Relaxed structures: CoSi

In CoSi, one Co atom in 16 was replaced by Mn or Ir. All runs used one cell of 32 atoms, in which the atoms and the lattice relaxed.

CoSi (P21/c), relaxed in r2SCAN:
{"group": "P2_1/c", "cell": {"a": 4.317, "b": 4.336, "c": 5.139, "beta": 118.71}, "sites": [["Co", "4e", 0.1968, 0.1482, 0.3988], ["Si", "4e", 0.3041, 0.6496, 0.5848]]}

CoSi (P21/c), relaxed in PBEsol:
{"group": "P2_1/c", "cell": {"a": 4.322, "b": 4.34, "c": 5.142, "beta": 118.81}, "sites": [["Co", "4e", 0.1968, 0.1483, 0.399], ["Si", "4e", 0.3034, 0.6507, 0.5848]]}

Mn substituting for Co in CoSi (P21/c), 1 in 16, spin-polarized, relaxed in r2SCAN:
32
Lattice="-2.4776 4.3491 4.4882 -2.4717 -4.3549 4.497 8.6611 -0.0058 0.0182" pbc="T T T"
Co -0.136 -0.663 1.787
Co 4.201 -0.646 1.818
Si 1.991 -1.538 1.856
Si 6.305 -1.525 1.891
Si -0.113 1.514 2.625
Si 4.189 1.531 2.634
Co 1.992 0.634 2.703
Co 6.306 0.649 2.719
Co -1.368 -1.529 4.039
Mn -1.409 2.805 4.03
Co 2.964 -1.535 4.052
Si 0.755 -0.658 4.119
Si 5.085 -0.67 4.133
Co 2.949 2.819 4.054
Si 0.732 3.701 4.141
Si 5.054 3.704 4.112
Si -1.35 -3.699 4.863
Si 2.96 -3.704 4.893
Si -1.348 0.647 4.879
Si 2.96 0.645 4.881
Co 0.768 -2.805 4.964
Co 5.086 -2.833 4.964
Co 0.779 1.506 4.97
Co 5.087 1.531 4.962
Co -2.608 -0.654 6.279
Co 1.716 -0.65 6.294
Si -0.487 -1.53 6.373
Si 3.835 -1.53 6.369
Si -2.596 1.51 7.127
Si 1.724 1.514 7.129
Co -0.483 0.634 7.214
Co 3.849 0.639 7.18

Mn substituting for Co in CoSi (P21/c), 1 in 16, spin-polarized, relaxed in PBEsol:
32
Lattice="-2.4903 4.3546 4.4863 -2.4892 -4.3616 4.4937 8.6691 -0.0011 -0.0065" pbc="T T T"
Si 1.982 -1.527 1.84
Co -0.15 -0.656 1.801
Co 4.192 -0.647 1.796
Si 6.309 -1.527 1.865
Si -0.131 1.512 2.623
Si 4.192 1.528 2.623
Co 1.995 0.643 2.696
Co 6.303 0.635 2.685
Co -1.382 -1.532 4.041
Co 2.95 -1.532 4.033
Mn -1.402 2.817 4.02
Co 2.938 2.832 4.034
Si 0.743 -0.66 4.106
Si 5.079 -0.664 4.109
Si 0.718 3.703 4.122
Si 5.068 3.701 4.095
Si -1.369 -3.712 4.861
Si 2.951 -3.704 4.875
Co 5.079 -2.83 4.928
Si -1.378 0.661 4.869
Si 2.951 0.656 4.868
Co 5.072 1.534 4.936
Co 0.759 -2.808 4.952
Co 0.765 1.507 4.959
Co -2.624 -0.662 6.269
Co 1.699 -0.651 6.274
Si -0.505 -1.528 6.357
Si 3.829 -1.531 6.353
Si -2.627 1.509 7.114
Si 1.704 1.515 7.111
Co -0.503 0.64 7.199
Co 3.826 0.646 7.16

Ir substituting for Co in CoSi (P21/c), 1 in 16, relaxed in r2SCAN:
32
Lattice="-2.4761 4.3612 4.5559 -2.4718 -4.3486 4.5461 8.6726 -0.0043 0.0257" pbc="T T T"
Co -0.129 -0.651 1.822
Co 4.199 -0.643 1.837
Si 6.324 -1.537 1.913
Si 2.009 -1.533 1.954
Si -0.102 1.491 2.576
Co 6.314 0.617 2.724
Si 4.207 1.529 2.686
Co 2 0.643 2.754
Co -1.361 -1.525 4.071
Co 2.972 -1.527 4.105
Ir -1.366 2.82 4.077
Co 2.959 2.828 4.11
Si 0.756 -0.638 4.179
Si 5.096 -0.635 4.183
Si 0.821 3.743 4.234
Si 5.03 3.732 4.191
Si 2.966 -3.687 4.965
Si -1.36 -3.635 4.952
Co 0.766 -2.791 5.03
Co 5.093 -2.813 5.011
Si -1.35 0.595 4.964
Si 2.967 0.658 4.959
Co 5.063 1.529 5.044
Co 0.784 1.517 5.068
Co -2.598 -0.652 6.337
Si 3.823 -1.519 6.398
Co 1.725 -0.641 6.379
Si -0.472 -1.519 6.474
Si -2.612 1.522 7.207
Si 1.728 1.535 7.226
Co -0.483 0.654 7.308
Co 3.83 0.665 7.304

Ir substituting for Co in CoSi (P21/c), 1 in 16, relaxed in PBEsol:
32
Lattice="-2.4825 4.3643 4.5521 -2.4777 -4.3518 4.5427 8.6843 -0.0049 0.0202" pbc="T T T"
Co -0.132 -0.653 1.822
Co 4.205 -0.644 1.834
Si 2.013 -1.528 1.948
Si 6.335 -1.534 1.906
Si -0.107 1.487 2.58
Co 2.002 0.645 2.749
Co 6.323 0.62 2.718
Si 4.208 1.525 2.681
Co -1.366 -1.527 4.069
Co 2.974 -1.527 4.1
Ir -1.374 2.824 4.075
Co 2.959 2.83 4.105
Si 0.756 -0.644 4.173
Si 5.104 -0.642 4.174
Si 0.82 3.739 4.225
Si 5.036 3.73 4.182
Si -1.366 -3.635 4.948
Si 2.965 -3.686 4.957
Co 0.765 -2.794 5.023
Co 5.098 -2.816 5.001
Si -1.36 0.6 4.96
Si 2.964 0.665 4.952
Co 5.07 1.53 5.032
Co 0.78 1.519 5.058
Co -2.607 -0.654 6.336
Si 3.826 -1.515 6.387
Co 1.721 -0.642 6.371
Si -0.474 -1.516 6.467
Si -2.623 1.516 7.201
Si 1.723 1.531 7.217
Co -0.487 0.655 7.3
Co 3.831 0.664 7.291
